Relaxed structures: InGaSe2

In a sheet of InGaSe2, a fraction x of the Ga atoms was replaced by Al. Every composition used one cell of 12 atoms with 3 of these sites, and the atoms and the in-plane lattice relaxed.

A sheet of In3AlGa2Se6, relaxed in PBEsol (GPAW):
12
Lattice="3.857 0 0 -1.9285 10.0441 0 0 0 18.2532" pbc="T T F"
Se 1.928 1.272 6.506
Se 1.928 7.727 6.486
Se 0 4.438 6.736
Al 0 6.704 7.621
In 0 0.024 7.782
Ga 1.928 3.332 7.896
In 0 6.779 10.273
Ga 1.928 3.329 10.363
In 0 0.01 10.529
Se 0 4.412 11.467
Se 1.928 1.288 11.737
Se 1.928 7.768 11.773

A sheet of In3Al2GaSe6, relaxed in PBEsol (GPAW):
12
Lattice="3.8532 0 0 -1.9266 10.0298 0 0 0 18.2197" pbc="T T F"
Se 1.927 1.29 6.475
Se 1.927 7.716 6.46
Se 0 4.412 6.709
Al 0 6.67 7.573
In 0 0.038 7.727
Ga 1.927 3.332 7.924
In 0 6.779 10.227
In 0 0.018 10.475
Al 1.927 3.314 10.453
Se 0 4.415 11.473
Se 1.927 1.263 11.74
Se 1.927 7.766 11.733

A sheet of InAlSe2, relaxed in PBEsol (GPAW):
12
Lattice="3.8466 0 0 -1.9233 10.0154 0 0 0 18.1863" pbc="T T F"
Se 1.923 1.269 6.44
Se 1.923 7.719 6.464
Se 0 4.423 6.657
Al 0 6.676 7.584
In 0 0.051 7.754
Al 1.923 3.322 7.794
In 0 6.731 10.238
Al 1.923 3.313 10.393
In 0 0.028 10.504
Se 0 4.387 11.478
Se 1.923 1.281 11.743
Se 1.923 7.747 11.724
